Relaxed structures: MgCdZn2O4

The amount of N in strained MgCdZn2O4 was varied, by putting it in place of one O atom (next to 4 Zn) in cells of 32 and 8 atoms. In each cell the atoms and the lattice normal to the strained plane relaxed.

MgCdZn2O4 (R3m), under +0.75% of biaxial strain in the (0001) plane (on the ordered crystal's own axes), relaxed in PBE (Quantum ESPRESSO):
{"group": "R3m", "cell": {"a": 3.364, "c": 33.065}, "sites": [["Cd", "3a", 0, 0, 0.2486], ["Mg", "3a", 0, 0, 0.0049], ["O", "3a", 0, 0, 0.1811], ["O", "3a", 0, 0, 0.4354], ["O", "3a", 0, 0, 0.6895], ["O", "3a", 0, 0, 0.9453], ["Zn", "3a", 0, 0, 0.4957], ["Zn", "3a", 0, 0, 0.7496]]}

N substituting for O (next to 4 Zn) in MgCdZn2O4 (R3m), under +0.75% of biaxial strain in the (0001) plane (on the ordered crystal's own axes), 6.25% N, spin-polarized, relaxed in PBE (Quantum ESPRESSO):
{"group": "R3m", "cell": {"a": 6.729, "c": 33.028}, "sites": [["Cd", "3a", 0, 0, 0.7485], ["Cd", "9b", 0.1667, 0.3335, 0.0821], ["Mg", "3a", 0, 0, 0.5053], ["Mg", "9b", 0.1667, 0.3335, 0.8384], ["N", "3a", 0, 0, 0.9351], ["O", "3a", 0, 0, 0.1894], ["O", "3a", 0, 0, 0.4455], ["O", "3a", 0, 0, 0.681], ["O", "9b", 0.0003, 0.5002, 0.4453], ["O", "9b", 0.0007, 0.5003, 0.1894], ["O", "9b", 0.1668, 0.3336, 0.0146], ["O", "9b", 0.1672, 0.3344, 0.2684], ["Zn", "3a", 0, 0, 0.2497], ["Zn", "3a", 0, 0, 0.9949], ["Zn", "9b", 0.1667, 0.3334, 0.3287], ["Zn", "9b", 0.1706, 0.3412, 0.5833]]}

N substituting for O (next to 4 Zn) in MgCdZn2O4 (R3m), under +0.75% of biaxial strain in the (0001) plane (on the ordered crystal's own axes), 25% N, spin-polarized, relaxed in PBE (Quantum ESPRESSO):
8
Lattice="-1.6821 2.9136 0 -1.6821 -2.9136 0 1.6821 -0.9712 11.0417" pbc="T T T"
O 0 0 1.801
Cd -1.682 -0.971 2.797
O -1.682 -0.971 5.013
Zn 0 -1.942 5.702
N 0 -1.942 7.684
Zn 0 0 8.283
O 0 0 10.298
Mg -1.682 -0.971 10.87
